Orthorhombic Ba10InAl10Sn from first principles

Ba10InAl10Sn was derived from Ba10InAl10Bi (Pmm2; itself made from Ba5Ga5Sn by substitution) by replacing Bi by Sn.

Method
We optimised the atoms and lattice with plane-wave r2SCAN in our DFT code, keeping the symmetry. For comparison we relaxed it with PBEsol (our DFT code) and the machine-learned potential MACE-MPA-0.

Computing times, on virtual CPUs of a shared Intel Xeon (Granite Rapids) server
Method | k-points | One run
r2SCAN (our DFT code) | 6×3×3 | 1.9 min on 2 CPUs
r2SCAN (VASP) | 6×3×3 | not given
PBEsol (our DFT code) | 6×3×3 | 1.9 min on 1 CPU
r2SCAN+SOC (our DFT code) | 6×3×3 | 9.5 min on 6 CPUs
MACE-MPA-0 | n/a | under 1 s on 1 CPU
One run is the wall time to compute the 22-atom cell from scratch, at fixed geometry with those k-points, plus any analysis of its bands, orbitals and charges, which differs between methods.

The density of states is a broadened average over interpolated bands, and can be 20% or more from the value at the Fermi level itself.

Structure
Orthorhombic, Pmm2 (No. 25), with a = 6.086 Å, b = 11.224 Å, c = 10.586 Å
Al 2f (0.269, 1/2, 0.7553), 1d (1/2, 1/2, 0.9846), 2g (0, 0.3265, 0.6672), 2f (0.230, 1/2, 0.2589), 1b (0, 1/2, 0.4884), 2h (1/2, 0.3294, 0.1655)
In 1a (0, 0, 0.9992)
Ba 2g (0, 0.3311, 0.0004), 2h (1/2, 0.2028, 0.8311), 1a (0, 0, 0.6658), 2h (1/2, 0.3281, 0.5003), 2g (0, 0.2017, 0.3357), 1c (1/2, 0, 0.1678)
Sn 1c (1/2, 0, 0.4989)

Properties
Formation energy (eV/atom): r2SCAN gives −0.399, PBEsol gives −0.346, MACE-MPA-0 gives −0.315
Volume per atom (Å³): r2SCAN gives 32.87, PBEsol gives 31.19, MACE-MPA-0 gives 32.68
Bulk modulus (GPa): MACE-MPA-0 gives 30
Density of states within 0.4 eV of E_F (states/eV per atom): r2SCAN gives 0.50, PBEsol gives 0.57

It has no band gap in r2SCAN, and the states at the Fermi level are mainly Al p, Ba d and In p.

Stability
At 0 K, MACE-MPA-0 finds no imaginary vibration in a supercell of 44 atoms.